Trigonal KTiS2 from first principles

This crystal was modelled from LiTiS2 (P-3m1) by replacing Li by K.

How was it computed?
PBEsol: plane-wave DFT, gave the structure
PET-MAD-S 1.6: machine-learned potential, relaxed for itself

Computing times, on virtual CPUs of a shared Intel Xeon (Granite Rapids) server
Method | k-points | One run
PBEsol | 12×12×6 | 25 s on 1 CPU
r2SCAN | 12×12×6 | 48 s on 1 CPU
PET-MAD-S 1.6 | n/a | under 1 s on 1 CPU
One run is the wall time to compute the 4-atom cell from scratch, at fixed geometry with those k-points, plus any analysis of its bands, orbitals and charges, which differs between methods.

The formation energy's elemental references include the S8 molecule. The plasma energy is the unscreened one, from the bands' slopes on the Fermi surface, which was sampled on a fine grid of its own, and not on the k-mesh. It is not the plasmon's energy, which is shifted by transitions between bands. Among metals that have been measured, Drude fits to optical data mostly come within 10% of such values for simple and noble metals. They are up to about 40% lower for transition metals and their compounds, and lower still for strongly correlated ones. The mean over directions is a root mean square, and can be far from the value in any one direction: here the values in the basal plane and along c differ by a factor of up to 3.7. The product ρλ of resistivity and mean free path follows from the Fermi surface alone, which was sampled on a fine grid of its own, and not on the k-mesh. It assumes one mean free path λ for all electrons, and gives neither ρ nor λ by itself. The smaller it is, the less resistivity a thin film's or wire's surfaces add. As a guide to real films it is rough: among metals that have been measured, fits to resistivity against thickness match it for some, and are larger for most, at times tenfold. The mean over directions is a harmonic one, and can be far from the value in any one direction: here the values in the basal plane and along c differ by a factor of up to 7.7.

Where are the atoms?
The crystal is trigonal (P-3m1). Its primitive cell in POSCAR format:
KTiS2
1.0
3.5181 0 0
-1.7591 3.0468 0
0 0 7.4282
K S Ti
1 2 1
Direct
0 0 0.5
0.6667 0.3333 0.8101
0.3333 0.6667 0.1899
0 0 0

What does the calculation predict?
Property | Method and value
Formation energy (eV/atom) | PBEsol gives −1.403, PET-MAD-S 1.6 gives −1.589
Volume per atom (Å³) | PBEsol gives 19.91, PET-MAD-S 1.6 gives 20.55
Drude plasma energy (mean over directions), in eV | PBEsol gives 3.07
Resistivity times mean free path, ρλ (mean over directions), in 10⁻¹⁶ Ω m² | PBEsol gives 17.5

It has no band gap in PBEsol, and the states at the Fermi level are mainly Ti d.

What is known of its stability?
At 0 K, PBEsol finds no imaginary vibration in a supercell of 72 atoms.